Crystal record: NbMo2 (Fd-3m)

NbMo2 was derived from NbCr2 (Fd-3m) by replacing Cr by Mo.

How was it computed?
r2SCAN: meta-GGA DFT (our DFT code), gave the structure
HSE06: hybrid DFT (our DFT code), relaxed for itself
PBEsol: plane-wave DFT (our DFT code), relaxed for itself
RPA@r2SCAN: random-phase approximation (VASP), at the r2SCAN geometry

Computing times, on virtual CPUs of a shared AMD EPYC server
Method | k-points | One run
r2SCAN (our DFT code) | 10×10×10 | 20 s on 1 CPU
r2SCAN (VASP) | 10×10×10 | not given
PBEsol (our DFT code) | 10×10×10 | 16 s on 1 CPU
rSCAN (VASP) | 10×10×10 | not given
OFR2 (VASP) | 10×10×10 | not given
HSE06 (our DFT code) | 8×8×8 | 32 s on 6 CPUs
HSE12s (our DFT code) | 8×8×8 | 33 s on 6 CPUs
RPA@r2SCAN (VASP) | n/a | not given
One run is the wall time to compute the 6-atom cell from scratch, at fixed geometry with those k-points, plus any analysis of its bands, orbitals and charges, which differs between methods. The RPA's time for a cell covers about twenty starts of its program, on the primitive cell and several k-meshes, which count as one run.

The RPA's numerical error is about 5 meV per atom in a crystal with a clear gap and 15 in one without, or at times three times that, so it doesn't resolve smaller differences. HSE06 tends to make a metal's bands too wide and its moments too large, so a GGA is often nearer to measurement. The density of states is a broadened average over interpolated bands, and can be 20% or more from the value at the Fermi level itself. The k-mesh alone can make changes of about 3% in the density of states, so its trend here is hardly resolved.

Where are the atoms?
The crystal is cubic (Fd-3m). Its primitive cell in extended XYZ format, in Å:
6
Lattice="0 3.7156 3.7156 3.7156 0 3.7156 3.7156 3.7156 0" pbc="T T T"
Mo 0.929 0.929 0.929
Mo 0.929 2.787 2.787
Mo 2.787 2.787 0.929
Mo 2.787 0.929 2.787
Nb 5.573 5.573 5.573
Nb 3.716 3.716 3.716

What does the calculation predict?
Property | r2SCAN | HSE06 | PBEsol | RPA@r2SCAN
Formation energy (eV/atom) | 0.093 | 0.099 | 0.107 | 0.102
Volume per atom (Å³) | 17.10 | 16.86 | 16.74 | n/a
Density of states within 0.4 eV of E_F (states/eV per atom) | 1.01 | 0.80 | 1.07 | n/a

It has no band gap in r2SCAN, and the states at the Fermi level are mainly Mo d and Nb d. It has none in HSE06 or HSE12s either.

What is known of its stability?
At 0 K, PBEsol finds no imaginary vibration at the zone centre. In r2SCAN it is unstable against its elements.